Computed properties of Ti3NbNi4 (I4mm)

Ti3NbNi4 was derived from TiCu (P4/nmm) by replacing Cu by Ni, then replacing 25% of the Ti by Nb in an ordered pattern.

Structure relaxed by r2SCAN in our DFT code. Relaxed separately: the hybrid HSE06 (our DFT code) and PBEsol (our DFT code).

Computing times, on virtual CPUs of a shared AMD EPYC server
Method | k-points | One run
r2SCAN (our DFT code) | 9×9×9 | 89 s on 1 CPU
r2SCAN (VASP) | 9×9×9 | not given
PBEsol (our DFT code) | 9×9×9 | 61 s on 1 CPU
r2SCAN (our DFT code, second run) | 9×9×9 | 50 s on 1 CPU
TM (VASP) | 9×9×9 | not given
HSE06 (our DFT code) | 7×7×7 | 68 s on 6 CPUs
RPA@r2SCAN (VASP) | n/a | not given
One run is the wall time to compute the 8-atom cell from scratch, at fixed geometry with those k-points, plus any analysis of its bands, orbitals and charges, which differs between methods. The RPA's time for a cell covers about twenty starts of its program, on the primitive cell and several k-meshes, which count as one run.

The properties listed below are for a state with no moment on Ni. HSE06 tends to make a metal's bands too wide and its moments too large, so a GGA is often nearer to measurement. The density of states is a broadened average over interpolated bands, and can be 20% or more from the value at the Fermi level itself.

The crystal is tetragonal (I4mm). Its primitive cell in extended XYZ format, in Å:
8
Lattice="-3.0793 3.0793 0 -3.0793 -3.0793 0 3.0793 0 5.7328" pbc="T T T"
Nb -4.619 0 0.882
Ti -1.54 0 0.921
Ti 0 1.54 4.806
Ti 0 -1.54 4.806
Ni 1.54 0 3.57
Ni -1.54 0 3.571
Ni -3.079 -1.54 2.188
Ni -3.079 1.54 2.188

Property | r2SCAN | HSE06 | PBEsol
Formation energy (eV/atom) | −0.270 | −0.261 | −0.302
Volume per atom (Å³) | 13.59 | 13.54 | 13.33
Bulk modulus (GPa) | n/a | n/a | 174
Density of states within 0.4 eV of E_F (states/eV per atom) | 0.91 | 0.54 | 0.94
Shear modulus (GPa) | n/a | n/a | 62
Debye temperature from elasticity (K) | n/a | n/a | 410

It has no band gap in r2SCAN, and the states at the Fermi level are mainly Ti d and Ni d. It has none in HSE06 either.

At 0 K, PBEsol finds no imaginary vibration at the zone centre. Its r2SCAN energy of mixing from TiNi and NbNi in the P4/nmm structure is −25 meV/atom. The RPA's numerical error is about 5 meV per atom in a crystal with a clear gap and 15 in one without, or at times three times that, so it doesn't resolve smaller differences. Its formation energies count from magnetic elements whose own energies can be 0.1 to 0.2 eV per atom off. In RPA@r2SCAN (VASP), at the r2SCAN geometry, this crystal's formation energy from the elements is −0.249 eV/atom, and its energy of mixing from TiNi and NbNi in the P4/nmm structure is −22.1 meV/atom.